Relaxed structures: HfSiO4

Films of HfSiO4 with (110) faces were cut to different thicknesses. Each has the bulk's composition, and bare surfaces. The in-plane lattice was held at the bulk's, and all atoms relaxed.

The (110) surface of HfSiO4 (I41/amd), 4.6 Å film, relaxed in r2SCAN (VASP):
12
Lattice="5.5124 0.0042 0 -2.2882 5.015 0 0 0 17.0392" pbc="T T F"
O 4.178 1.076 6.414
O -0.954 3.943 6.414
Si -1.144 2.508 7.174
Hf 2.756 0.002 7.469
O 3.003 2.193 8.123
O 0.222 2.827 8.123
O 1.366 0.319 8.916
O 1.858 4.7 8.916
Hf 1.612 2.51 9.57
Si 0 0 9.865
O 0.19 1.436 10.625
O 3.034 3.584 10.625

The (110) surface of HfSiO4 (I41/amd), 7.0 Å film, relaxed in r2SCAN (VASP):
18
Lattice="5.5124 0.0042 0 -2.2882 5.015 0 0 0 19.359" pbc="T T F"
O 4.164 1.081 6.427
O -0.94 3.938 6.427
Si -1.144 2.508 7.211
Hf 2.756 0.002 7.46
O 3.027 2.198 8.174
O 0.197 2.821 8.174
O 1.318 0.431 8.837
O 1.906 4.588 8.837
Si 0 0 9.68
Hf 1.612 2.51 9.68
O -0.156 1.378 10.522
O 3.38 3.641 10.522
O 2.484 1.352 11.186
O 0.741 3.667 11.186
Hf -1.144 2.508 11.899
Si 2.756 0.002 12.148
O 3.973 0.782 12.932
O -0.748 4.237 12.932

The (110) surface of HfSiO4 (I41/amd), 9.3 Å film, relaxed in r2SCAN (VASP):
24
Lattice="5.5124 0.0042 0 -2.2882 5.015 0 0 0 21.6788" pbc="T T F"
O 4.165 1.078 6.427
O -0.94 3.941 6.427
Si -1.144 2.508 7.207
Hf 2.756 0.002 7.462
O 3.023 2.204 8.165
O 0.201 2.816 8.165
O 1.322 0.431 8.847
O 1.903 4.588 8.847
Si 0 0 9.7
Hf 1.612 2.51 9.667
O -0.133 1.364 10.558
O 3.358 3.655 10.558
O 2.623 1.366 11.121
O 0.601 3.653 11.121
Si 2.756 0.002 11.979
Hf -1.144 2.508 12.012
O 4.078 0.433 12.832
O -0.854 4.586 12.832
O 0.267 2.202 13.514
O 2.957 2.818 13.514
Hf 0 0 14.217
Si 1.612 2.51 14.472
O 1.408 1.076 15.252
O 1.816 3.943 15.252
